Relaxed structures: ZnS

Biaxial strain was applied to ZnS in the (0001) plane. Positive strain is tensile. The atoms and the rest of the lattice relaxed, so that the only stress is the imposed one.

ZnS (P3m1), -1% biaxial strain in the (0001) plane, relaxed in PBEsol (VASP):
{"group": "P3m1", "cell": {"a": 3.75, "c": 43.641}, "sites": [["S", "1a", 0, 0, 0.1961], ["S", "1a", 0, 0, 0.4818], ["S", "1a", 0, 0, 0.6248], ["S", "1a", 0, 0, 0.9105], ["S", "1b", "1/3", "2/3", 0.0534], ["S", "1b", "1/3", "2/3", 0.2675], ["S", "1b", "1/3", "2/3", 0.4105], ["S", "1b", "1/3", "2/3", 0.6962], ["S", "1b", "1/3", "2/3", 0.8391], ["S", "1c", "2/3", "1/3", 0.1247], ["S", "1c", "2/3", "1/3", 0.3391], ["S", "1c", "2/3", "1/3", 0.5534], ["S", "1c", "2/3", "1/3", 0.7677], ["S", "1c", "2/3", "1/3", 0.9818], ["Zn", "1a", 0, 0, 0.1431], ["Zn", "1a", 0, 0, 0.4288], ["Zn", "1a", 0, 0, 0.5718], ["Zn", "1a", 0, 0, 0.8574], ["Zn", "1b", "1/3", "2/3", 0.0002], ["Zn", "1b", "1/3", "2/3", 0.2145], ["Zn", "1b", "1/3", "2/3", 0.3574], ["Zn", "1b", "1/3", "2/3", 0.6431], ["Zn", "1b", "1/3", "2/3", 0.786], ["Zn", "1c", "2/3", "1/3", 0.0717], ["Zn", "1c", "2/3", "1/3", 0.2859], ["Zn", "1c", "2/3", "1/3", 0.5002], ["Zn", "1c", "2/3", "1/3", 0.7146], ["Zn", "1c", "2/3", "1/3", 0.9288]]}

ZnS (P3m1), -2% biaxial strain in the (0001) plane, relaxed in PBEsol (VASP):
{"group": "P3m1", "cell": {"a": 3.712, "c": 43.926}, "sites": [["S", "1a", 0, 0, 0.1959], ["S", "1a", 0, 0, 0.4816], ["S", "1a", 0, 0, 0.6246], ["S", "1a", 0, 0, 0.9102], ["S", "1b", "1/3", "2/3", 0.0531], ["S", "1b", "1/3", "2/3", 0.2673], ["S", "1b", "1/3", "2/3", 0.4102], ["S", "1b", "1/3", "2/3", 0.6959], ["S", "1b", "1/3", "2/3", 0.8388], ["S", "1c", "2/3", "1/3", 0.1245], ["S", "1c", "2/3", "1/3", 0.3388], ["S", "1c", "2/3", "1/3", 0.5532], ["S", "1c", "2/3", "1/3", 0.7675], ["S", "1c", "2/3", "1/3", 0.9816], ["Zn", "1a", 0, 0, 0.1433], ["Zn", "1a", 0, 0, 0.429], ["Zn", "1a", 0, 0, 0.572], ["Zn", "1a", 0, 0, 0.8576], ["Zn", "1b", "1/3", "2/3", 0.0004], ["Zn", "1b", "1/3", "2/3", 0.2147], ["Zn", "1b", "1/3", "2/3", 0.3577], ["Zn", "1b", "1/3", "2/3", 0.6434], ["Zn", "1b", "1/3", "2/3", 0.7863], ["Zn", "1c", "2/3", "1/3", 0.0719], ["Zn", "1c", "2/3", "1/3", 0.2861], ["Zn", "1c", "2/3", "1/3", 0.5005], ["Zn", "1c", "2/3", "1/3", 0.7148], ["Zn", "1c", "2/3", "1/3", 0.929]]}

ZnS (P3m1), -3% biaxial strain in the (0001) plane, relaxed in PBEsol (VASP):
{"group": "P3m1", "cell": {"a": 3.674, "c": 44.229}, "sites": [["S", "1a", 0, 0, 0.1957], ["S", "1a", 0, 0, 0.4814], ["S", "1a", 0, 0, 0.6243], ["S", "1a", 0, 0, 0.91], ["S", "1b", "1/3", "2/3", 0.0529], ["S", "1b", "1/3", "2/3", 0.2671], ["S", "1b", "1/3", "2/3", 0.41], ["S", "1b", "1/3", "2/3", 0.6957], ["S", "1b", "1/3", "2/3", 0.8386], ["S", "1c", "2/3", "1/3", 0.1243], ["S", "1c", "2/3", "1/3", 0.3386], ["S", "1c", "2/3", "1/3", 0.5529], ["S", "1c", "2/3", "1/3", 0.7672], ["S", "1c", "2/3", "1/3", 0.9813], ["Zn", "1a", 0, 0, 0.1436], ["Zn", "1a", 0, 0, 0.4293], ["Zn", "1a", 0, 0, 0.5722], ["Zn", "1a", 0, 0, 0.8579], ["Zn", "1b", "1/3", "2/3", 0.0007], ["Zn", "1b", "1/3", "2/3", 0.215], ["Zn", "1b", "1/3", "2/3", 0.3579], ["Zn", "1b", "1/3", "2/3", 0.6436], ["Zn", "1b", "1/3", "2/3", 0.7865], ["Zn", "1c", "2/3", "1/3", 0.0722], ["Zn", "1c", "2/3", "1/3", 0.2864], ["Zn", "1c", "2/3", "1/3", 0.5007], ["Zn", "1c", "2/3", "1/3", 0.715], ["Zn", "1c", "2/3", "1/3", 0.9292]]}

ZnS (P3m1), -3% biaxial strain in the (0001) plane, other dimensions held, relaxed in PBEsol (VASP):
{"group": "P3m1", "cell": {"a": 3.674, "c": 43.356}, "sites": [["S", "1a", 0, 0, 0.1959], ["S", "1a", 0, 0, 0.4816], ["S", "1a", 0, 0, 0.6245], ["S", "1a", 0, 0, 0.9102], ["S", "1b", "1/3", "2/3", 0.0531], ["S", "1b", "1/3", "2/3", 0.2673], ["S", "1b", "1/3", "2/3", 0.4102], ["S", "1b", "1/3", "2/3", 0.6959], ["S", "1b", "1/3", "2/3", 0.8388], ["S", "1c", "2/3", "1/3", 0.1245], ["S", "1c", "2/3", "1/3", 0.3388], ["S", "1c", "2/3", "1/3", 0.5531], ["S", "1c", "2/3", "1/3", 0.7674], ["S", "1c", "2/3", "1/3", 0.9816], ["Zn", "1a", 0, 0, 0.1433], ["Zn", "1a", 0, 0, 0.429], ["Zn", "1a", 0, 0, 0.572], ["Zn", "1a", 0, 0, 0.8576], ["Zn", "1b", "1/3", "2/3", 0.0005], ["Zn", "1b", "1/3", "2/3", 0.2147], ["Zn", "1b", "1/3", "2/3", 0.3577], ["Zn", "1b", "1/3", "2/3", 0.6433], ["Zn", "1b", "1/3", "2/3", 0.7863], ["Zn", "1c", "2/3", "1/3", 0.072], ["Zn", "1c", "2/3", "1/3", 0.2862], ["Zn", "1c", "2/3", "1/3", 0.5005], ["Zn", "1c", "2/3", "1/3", 0.7148], ["Zn", "1c", "2/3", "1/3", 0.929]]}
